Relaxed structures: C20H20F6O4PS12

A uniaxial stress strained C20H20F6O4PS12 along [010]. Positive strain is tensile. The atoms and the rest of the lattice relaxed, so that the only stress is the imposed one.

C20H20F6O4PS12 (P-1), +1.5% uniaxial strain along [010], other dimensions held, relaxed in r2SCAN+D3(BJ):
{"group": "P-1", "cell": {"a": 5.69, "b": 9.024, "c": 15.9, "alpha": 102.19, "beta": 97.24, "gamma": 106.94}, "sites": [["C", "2i", 0.289, 0.6069, 0.5934], ["C", "2i", 0.3215, 0.4333, 0.6792], ["C", "2i", 0.351, 0.9661, 0.7589], ["C", "2i", 0.3651, 0.9684, 0.2241], ["C", "2i", 0.375, 0.367, 0.1423], ["C", "2i", 0.3953, 0.5299, 0.8563], ["C", "2i", 0.3988, 0.5278, 0.3213], ["C", "2i", 0.4329, 0.3397, 0.4024], ["C", "2i", 0.4965, 0.2546, 0.9971], ["C", "2i", 0.4978, 0.1644, 0.9166], ["F", "2i", 0.0319, 0.8318, 0.5103], ["F", "2i", 0.0704, 0.9674, 0.4034], ["F", "2i", 0.2926, 0.0921, 0.5443], ["H", "2i", 0.193, 0.5035, 0.5372], ["H", "2i", 0.212, 0.7024, 0.5884], ["H", "2i", 0.2243, 0.3297, 0.6228], ["H", "2i", 0.264, 0.0304, 0.7209], ["H", "2i", 0.2802, 0.05, 0.2009], ["H", "2i", 0.2821, 0.8383, 0.7263], ["H", "2i", 0.2978, 0.9432, 0.2825], ["H", "2i", 0.3357, 0.2341, 0.3475], ["H", "2i", 0.3472, 0.6362, 0.3278], ["H", "2i", 0.3872, 0.3123, 0.4628], ["O", "2i", 0.2384, 0.5633, 0.673], ["O", "2i", 0.337, 0.4673, 0.3921], ["P", "1b", 0, 0, 0.5], ["S", "2i", 0.1861, 0.3826, 0.2186], ["S", "2i", 0.2292, 0.3605, 0.771], ["S", "2i", 0.2482, 0.2022, 0.0507], ["S", "2i", 0.2529, 0.5768, 0.9443], ["S", "2i", 0.2579, 0.9853, 0.8646], ["S", "2i", 0.2615, 0.7798, 0.1394]]}

C20H20F6O4PS12 (P-1), +1.5% uniaxial strain along [010], other dimensions held, relaxed in rVV10:
{"group": "P-1", "cell": {"a": 5.671, "b": 9.062, "c": 15.934, "alpha": 101.97, "beta": 97.33, "gamma": 106.89}, "sites": [["C", "2i", 0.2845, 0.6091, 0.593], ["C", "2i", 0.3219, 0.4318, 0.6786], ["C", "2i", 0.3501, 0.9644, 0.7577], ["C", "2i", 0.3638, 0.9691, 0.2259], ["C", "2i", 0.371, 0.3679, 0.1418], ["C", "2i", 0.396, 0.5276, 0.3227], ["C", "2i", 0.3983, 0.5285, 0.8569], ["C", "2i", 0.4351, 0.3359, 0.403], ["C", "2i", 0.4964, 0.2539, 0.9967], ["C", "2i", 0.499, 0.1634, 0.9165], ["F", "2i", 0.0327, 0.8278, 0.5075], ["F", "2i", 0.0669, 0.9709, 0.401], ["F", "2i", 0.2999, 0.0913, 0.5437], ["H", "2i", 0.1881, 0.5069, 0.536], ["H", "2i", 0.205, 0.7046, 0.5892], ["H", "2i", 0.2229, 0.3284, 0.6222], ["H", "2i", 0.2597, 0.0278, 0.7195], ["H", "2i", 0.2755, 0.0506, 0.2034], ["H", "2i", 0.2812, 0.8363, 0.7257], ["H", "2i", 0.2979, 0.9423, 0.2847], ["H", "2i", 0.3365, 0.231, 0.3477], ["H", "2i", 0.3418, 0.6355, 0.3302], ["H", "2i", 0.3902, 0.3075, 0.4637], ["O", "2i", 0.2341, 0.5621, 0.6729], ["O", "2i", 0.3349, 0.4642, 0.3936], ["P", "1b", 0, 0, 0.5], ["S", "2i", 0.1784, 0.3844, 0.2183], ["S", "2i", 0.2318, 0.3577, 0.7714], ["S", "2i", 0.2444, 0.2011, 0.0505], ["S", "2i", 0.2514, 0.5756, 0.9448], ["S", "2i", 0.2565, 0.9831, 0.8645], ["S", "2i", 0.2573, 0.7803, 0.14]]}

C20H20F6O4PS12 (P-1), +1.5% uniaxial strain along [010], other dimensions held, relaxed in r2SCAN+D4:
{"group": "P-1", "cell": {"a": 5.716, "b": 9.063, "c": 15.907, "alpha": 102.22, "beta": 97.24, "gamma": 107.07}, "sites": [["C", "2i", 0.2898, 0.6068, 0.5935], ["C", "2i", 0.3212, 0.4336, 0.6794], ["C", "2i", 0.351, 0.9664, 0.759], ["C", "2i", 0.3662, 0.9684, 0.2237], ["C", "2i", 0.3758, 0.3673, 0.1421], ["C", "2i", 0.3952, 0.5302, 0.8565], ["C", "2i", 0.4003, 0.5277, 0.3211], ["C", "2i", 0.4332, 0.3399, 0.4021], ["C", "2i", 0.4963, 0.2547, 0.997], ["C", "2i", 0.4973, 0.1647, 0.9167], ["F", "2i", 0.0326, 0.833, 0.5108], ["F", "2i", 0.0695, 0.9668, 0.4034], ["F", "2i", 0.2915, 0.0927, 0.5441], ["H", "2i", 0.1939, 0.5036, 0.5372], ["H", "2i", 0.2134, 0.702, 0.5885], ["H", "2i", 0.224, 0.3303, 0.623], ["H", "2i", 0.2649, 0.0305, 0.721], ["H", "2i", 0.2817, 0.839, 0.7265], ["H", "2i", 0.2822, 0.0495, 0.2002], ["H", "2i", 0.2986, 0.9438, 0.2821], ["H", "2i", 0.3361, 0.2347, 0.3471], ["H", "2i", 0.3495, 0.6358, 0.3277], ["H", "2i", 0.3872, 0.3127, 0.4625], ["O", "2i", 0.2389, 0.5633, 0.6731], ["O", "2i", 0.3382, 0.4673, 0.3919], ["P", "1b", 0, 0, 0.5], ["S", "2i", 0.1878, 0.3831, 0.2183], ["S", "2i", 0.2291, 0.3613, 0.7712], ["S", "2i", 0.2491, 0.2028, 0.0507], ["S", "2i", 0.2535, 0.5773, 0.9443], ["S", "2i", 0.258, 0.986, 0.8647], ["S", "2i", 0.263, 0.78, 0.1393]]}
